Magnetic moments of Cs2RbFe2F7 (I4/mmm)

The starting structure is that of RbK2Mn2F7 (I4/mmm), with Mn replaced by Fe, and K replaced by Cs.

VASP relaxed the atoms and the lattice in PBE+U, with PBE PAW potentials (F, Fe_pv, Rb_sv, Cs_sv), a 520 eV cutoff, Gaussian smearing of 0.05 eV, U = 5.3 eV on Fe d and 4×4×4 k-points along the computed cell's own vectors. r2SCAN was run once at that geometry, with no U, from the same starting spins. The spins are collinear and spin–orbit coupling is left out, so no moment has an orbital part. An atom's moment is the part within a sphere round it, so the atoms' moments needn't add up to the cell's. In a test, such moments on V to Ni lay typically 0.2 to 0.4 μB from measured ordered moments. In a test, a search of spin orders like the one below ended with antiparallel spins for three in four known antiferromagnets, and with parallel ones for seven in eight ferromagnets.

Computing times, on virtual CPUs of a shared Intel Xeon server
Method | k-points | Work | Runs | Total CPU time
PBE+U (VASP) | 4×4×4 | 1 cell of 24 atoms, relaxed | 9 | 7.1 h
r2SCAN (VASP) | 4×4×4 | 1 cell of 24 atoms, fixed geometry | 1 | 4.2 h
A total includes any relaxation, mostly from another method's geometry, and further runs for band edges, spin states, other properties or references, whose cells and meshes can differ.

The PBE+U formation energy is against the pure elements, each relaxed by the same method but with no U on Fe. It includes the fitted corrections of Wang et al. (2021) that the Materials Project uses: −0.462 eV for each F and −2.256 eV for each Fe. In a test on known compounds, such values lay typically 0.05 eV per atom from measured enthalpies, and over 0.18 in one case of ten. It doesn't show whether the crystal is stable against other compounds.

The crystal is tetragonal (I4/mmm). Its 24-atom cell in POSCAR format:
Cs2RbFe2F7
1.0
4.361 4.361 0
-4.361 4.361 0
-2.1805 2.1805 11.4846
F Fe Rb Cs
14 4 2 4
Direct
0.75 0.8388 0.8224
0.25 0.8388 0.8224
0.5 0.3216 0.3569
0.5 0.6784 0.6431
0 0 0
0.75 0.1612 0.1776
0.25 0.1612 0.1776
0.25 0.3388 0.8224
0.75 0.3388 0.8224
0 0.8216 0.3569
0 0.1784 0.6431
0.5 0.5 0
0.25 0.6612 0.1776
0.75 0.6612 0.1776
0.5 0.5898 0.8204
0.5 0.4102 0.1796
0 0.0898 0.8204
0 0.9102 0.1796
0.5 0 0
0 0.5 0
0.5 0.1822 0.6355
0.5 0.8178 0.3645
0 0.6822 0.6355
0 0.3178 0.3645

Spin moments in μB, in the same order of atoms:
PBE+U: 0.00 0.00 −0.03 0.03 0.00 0.00 0.00 0.00 0.00 0.03 −0.03 0.00 0.00 0.00 3.77 −3.77 −3.77 3.77 0.00 0.00 0.00 0.00 0.00 0.00
r2SCAN: 0.00 0.00 −0.05 0.05 0.00 0.00 0.00 0.00 0.00 0.05 −0.05 0.00 0.00 0.00 3.68 −3.68 −3.68 3.68 0.00 0.00 0.00 0.00 0.00 0.00

Property | Method and value
Net spin moment of the 24-atom cell | PBE+U gives 0.00 μB, r2SCAN gives 0.00 μB
Formation energy | PBE+U gives −2.817 eV/atom
Volume | PBE+U gives 18.20 Å³ per atom

In PBE+U the state given has antiparallel spins that cancel, and a gap at the computed k-points. Its spins started with sizes of 5 μB on Fe. The cell was doubled to hold this order. The crystal was first relaxed from a start with parallel spins, and two other patterns of signs were then tried at that geometry. The lower lay 16 meV per atom of Fe below the first state, so it was relaxed in its turn and is the one given. The first had parallel spins, with a net moment of 16.00 μB for this cell. An order that wasn't tried may lie lower. The relaxation kept the symmetry of the atoms and their starting spins. Any distortions of under 0.02 Å were then averaged out.